Ga2B2N3P (Cm)

This crystal was modelled from Al2B2N3P (Cm; itself made from BN by substitution) by replacing Al by Ga.

VASP relaxed the cell in PBE, with PBE PAW potentials (B, N, P, Ga_d), a 520 eV cutoff, Gaussian smearing of 0.02 eV. That geometry also served for the hybrid HSE06@PBE (GPAW). A copy was also relaxed with the machine-learned potential PET-MAD-S 1.6.

Computing times, on virtual CPUs of a shared server
Method | k-points | One run
PBE (VASP) | 9×6×9 | not given
HSE06@PBE (GPAW) | 5×3×5 | 4.9 min on 2 CPUs
PET-MAD-S 1.6 | n/a | under 1 s on 1 CPU
One run is the wall time to compute the 8-atom cell from scratch, at fixed geometry with those k-points, plus any analysis of its bands, orbitals and charges, which differs between methods.

A machine-learned potential finds that this structure, once disturbed, distorts and gains at least 76 meV per atom. The formation energy's elemental references include orthorhombic P.

Band gap (eV): PBE gives 1.05, HSE06@PBE gives 2.01
Formation energy (eV/atom): PBE gives −0.330, PET-MAD-S 1.6 gives −0.468
Volume per atom (Å³): PBE gives 10.38, PET-MAD-S 1.6 gives 10.18
Harmonic-mean electron mass (m_e): PBE gives 0.317
Harmonic-mean hole mass (m_e): PBE gives 0.45

In PBE the gap is direct; the valence edge is mainly P p, N p and B p; the conduction edge is mainly N s and Ga s.

At 0 K, PET-MAD-S 1.6 finds it unstable, with imaginary vibration at the zone centre (down to 81i cm⁻¹).

The crystal is monoclinic (Cm). Its primitive cell in POSCAR format:
Ga2B2N3P
1.0
0 3.0823 0
-2.4824 0 4.6688
5.7714 -1.5411 -0.0007
B N Ga P
2 3 2 1
Direct
0.01 0.6981 0.02
0.5173 0.1563 0.0347
0.1585 0.8258 0.317
0.4581 0.8021 0.9162
0.6731 0.3427 0.3462
0.253 0.591 0.506
0.7303 0.0592 0.4606
0.9497 0.2749 0.8993